Crystal record: VCo4Ge2 (P42/mnm)

The starting structure is that of TmFe4Ge2 (Pnnm), with Tm replaced by V, and Fe replaced by Co.

Method
VASP relaxed the atoms and the lattice in PBE, with PBE PAW potentials (V_pv, Co, Ge_d), a 520 eV cutoff, Gaussian smearing of 0.1 eV and 4×4×7 k-points along the computed cell's own vectors. The spins are collinear and spin–orbit coupling is left out, so no moment has an orbital part. An atom's moment is the part within a sphere round it, so the atoms' moments needn't add up to the cell's. In a test, such moments on V to Ni lay typically 0.2 to 0.4 μB from measured ordered moments. In a test, a search of spin orders like the one below ended with antiparallel spins for three in four known antiferromagnets, and with parallel ones for seven in eight ferromagnets.

Computing times, on virtual CPUs of a shared server
Method | k-points | Work | Runs | Total CPU time
PBE (VASP) | 4×4×7 | 1 cell of 14 atoms, relaxed | 5 | 78 min
A total includes any relaxation, mostly from another method's geometry, and further runs for band edges, spin states, other properties or references, whose cells and meshes can differ.

The PBE formation energy is against the pure elements, each relaxed by the same method, and has no fitted corrections. In a test on known compounds, such values lay typically 0.05 eV per atom from measured enthalpies, and over 0.18 in one case of ten. It doesn't show whether the crystal is stable against other compounds.

Structure
The crystal is tetragonal (P42/mnm). Its 14-atom cell in fractional coordinates:
a, b, c = 6.836, 6.836, 3.839 Å; α, β, γ = 90°, 90°, 90°
V 0.5 0.5 0
V 0 0 0.5
Co 0.8557 0.3998 0.5
Co 0.1443 0.6002 0.5
Co 0.6443 0.8998 0
Co 0.3557 0.1002 0
Co 0.6002 0.1443 0.5
Co 0.3998 0.8557 0.5
Co 0.8998 0.6443 0
Co 0.1002 0.3557 0
Ge 0.2944 0.2944 0.5
Ge 0.7056 0.7056 0.5
Ge 0.2056 0.7944 0
Ge 0.7944 0.2056 0

Spin moments in μB, in the same order of atoms:
PBE: 1.60 1.60 1.26 1.26 1.26 1.26 1.26 1.26 1.26 1.26 −0.07 −0.07 −0.07 −0.07

Results
Property | Method and value
Net spin moment of the 14-atom cell | PBE gives 13.22 μB
Formation energy | PBE gives −0.049 eV/atom
Volume | PBE gives 12.82 Å³ per atom

In PBE the state given has parallel spins, and no gap or one of under 0.1 eV. Its spins started with sizes of 2.5 μB on V and 2.5 μB on Co. The crystal was first relaxed from a start with parallel spins, and two other patterns of signs were then tried at that geometry. The first state is the one given. The nearest other had antiparallel spins that don't cancel, with a net moment of 10.10 μB for this cell, and lay 17 meV per atom of Co or V above it. An order that wasn't tried may lie lower. The relaxation kept the symmetry of the atoms and their starting spins. Any distortions of under 0.02 Å were then averaged out. The crystal started in the space group Pnnm and ended in P42/mnm.